Trigonal Mg2ScP2 from first principles

This crystal was derived from Mg2ScN2 (P-3m1) by replacing N by P.

The geometry is from r2SCAN+D3(BJ) (our DFT code, 500 eV cutoff) under symmetry constraints. Values from the hybrid HSE06+D3(BJ) (our DFT code) and rVV10 (our DFT code) follow a separate relaxation.

Computing times, on virtual CPUs of a shared Intel Xeon server
Method | k-points | One run
r2SCAN+D3(BJ) (our DFT code) | 11×11×4 | 56 s on 1 CPU
rVV10 (our DFT code) | 11×11×4 | 47 s on 1 CPU
r2SCAN (VASP) | 11×11×4 | not given
OFR2 (VASP) | 11×11×4 | not given
HSE06+D3(BJ) (our DFT code) | 9×9×3 | 2.1 min on 2 CPUs
RPA@r2SCAN (VASP) | n/a | not given
One run is the wall time to compute the 5-atom cell from scratch, at fixed geometry with those k-points, plus any analysis of its bands, orbitals and charges, which differs between methods. The RPA's time for a cell covers about twenty starts of its program, on the primitive cell and several k-meshes, which count as one run.

The cell's proportions changed by 54% as it relaxed. The formation energy's elemental references include orthorhombic P. HSE06+D3(BJ) (our DFT code): In tests on layered crystals, this functional made a layer's own lattice about 1% too small, and put the layers about 3% too close. HSE06+D3(BJ) tends to make a metal's bands too wide and its moments too large, so a GGA is often nearer to measurement. The density of states is a broadened average over interpolated bands, and can be 20% or more from the value at the Fermi level itself.

The crystal is trigonal (P-3m1). Its primitive cell in JSON:
{"lattice_angstrom": [[4.0862, 0.0, 0.0], [-2.0431, 3.5387, 0.0], [0.0, 0.0, 6.4545]], "species": ["P", "P", "Mg", "Mg", "Sc"], "fractional": [[0.3333, 0.6667, 0.7661], [0.6667, 0.3333, 0.2339], [0.3333, 0.6667, 0.3555], [0.6667, 0.3333, 0.6445], [0.0, 0.0, 0.0]]}

Property | Method and value
Formation energy (eV/atom) | r2SCAN+D3(BJ) gives −0.998, HSE06+D3(BJ) gives −0.996, rVV10 gives −0.833
Volume per atom (Å³) | r2SCAN+D3(BJ) gives 18.67, HSE06+D3(BJ) gives 17.94, rVV10 gives 19.36
Bulk modulus (GPa) | r2SCAN+D3(BJ) gives 82, rVV10 gives 72
Density of states at E_F (states/eV per atom) | r2SCAN+D3(BJ) gives 0.38, HSE06+D3(BJ) gives 0.30, rVV10 gives 0.43

It has no band gap in r2SCAN+D3(BJ), and the states at the Fermi level are mainly Sc d. It has none in HSE06+D3(BJ) either.

At 0 K, rVV10 finds no imaginary vibration at the zone centre. The RPA's numerical error is about 5 meV per atom in a crystal with a clear gap and 15 in one without, or at times three times that, so it doesn't resolve smaller differences. In RPA@r2SCAN (VASP), at the r2SCAN+D3(BJ) geometry, this crystal's formation energy from the elements is −0.945 eV/atom.